Crystal record: Ti5Nb (Pmmm)

This crystal was built from Zr5Nb (Pmmm; itself made from Zr by substitution) by replacing Zr by Ti.

How was it computed?
PBE: plane-wave DFT (GPAW), gave the structure
PET-MAD-S 1.6: machine-learned potential, relaxed for itself

Computing times, on virtual CPUs of a shared server
Method | k-points | One run
PBE (GPAW) | 12×8×4 | 3.1 min on 4 CPUs
PET-MAD-S 1.6 | n/a | under 1 s on 1 CPU
One run is the wall time to compute the 6-atom cell from scratch, at fixed geometry with those k-points, plus any analysis of its bands, orbitals and charges, which differs between methods.

A machine-learned potential finds that this structure, once disturbed, distorts and gains at least 15 meV per atom. The density of states is a broadened average over interpolated bands, and can be 20% or more from the value at the Fermi level itself.

Where are the atoms?
The crystal is orthorhombic (Pmmm). Its primitive cell in extended XYZ format, in Å:
6
Lattice="2.9455 0 0 0 3.9875 0 0 0 8.9257" pbc="T T T"
Ti 0 0 5.91
Ti 1.473 1.994 1.525
Ti 0 0 3.016
Ti 1.473 1.994 4.463
Ti 1.473 1.994 7.4
Nb 0 0 0

What does the calculation predict?
Method | Formation energy (eV/atom) | Volume per atom (Å³) | Density of states at E_F (states/eV per atom)
PBE | 0.085 | 17.47 | 1.74
PET-MAD-S 1.6 | 0.082 | 17.58 | n/a

It has no band gap in PBE, and the states at the Fermi level are mainly Ti d.

What is known of its stability?
At 0 K, PET-MAD-S 1.6 finds it unstable against strain. In PBE it is unstable against its elements.